As2S5 (C2/c)

The starting structure is a calculated one from the Open Quantum Materials Database.

Our DFT code relaxed the cell in r2SCAN+D3(BJ), with our DFT code's soft PAW datasets, plane waves to 500 eV, Gaussian smearing of 0.02 eV. That geometry also served for AK13 (VASP). A copy was also relaxed with the machine-learned potential PET-MAD-S 1.6+D3(BJ).

Computing times, on virtual CPUs of a shared AMD EPYC server
Method | k-points | One run
r2SCAN+D3(BJ) (our DFT code) | 4×4×5 | 89 s on 1 CPU
r2SCAN+D3(BJ) (VASP) | 4×4×5 | not given
AK13 (VASP) | 4×4×5 | not given
mBJ (VASP) | 4×4×5 | not given
DD-r2SCANH (VASP) | 2×2×3 | not given
HSE06+D3(BJ) (our DFT code) | 2×2×2 | 54 s on 1 CPU
G0W0@r2SCAN (VASP) | 2×2×3 | not given
evGW0@r2SCAN (VASP) | 2×2×2 | not given
PET-MAD-S 1.6+D3(BJ) | n/a | under 1 s on 1 CPU
One run is the wall time to compute the 14-atom cell from scratch, at fixed geometry with those k-points, plus any analysis of its bands, orbitals and charges, which differs between methods. One run of DD-r2SCANH (VASP) leaves out the run for its permittivity. Semilocal runs correct the energies, forces and stresses of HSE06+D3(BJ) (our DFT code) for a coarse k-mesh, and a single run's time leaves them out.

The formation energy's elemental references include the S8 molecule. AK13 is Armiento and Kümmel's GGA for exchange, whose potential mimics the derivative discontinuity, with no correlation.

Monoclinic, C2/c (No. 15), with a = 14.230 Å, b = 8.630 Å, c = 6.196 Å, β = 112.0°
S 4e (0, 0.086, 3/4), 8f (0.0397, 0.420, 0.419), 8f (0.2227, 0.077, 0.665)
As 8f (0.1263, 0.088, 0.272)

As has 3 S at 2.24 to 2.31 Å.

Property | Method and value
Formation energy (eV/atom) | r2SCAN+D3(BJ) gives −0.137, PET-MAD-S 1.6+D3(BJ) gives −0.156
Long-wavelength refractive index | AK13 gives 2.37

At 0 K, rVV10 in our DFT code finds almost no stiffness against one strain.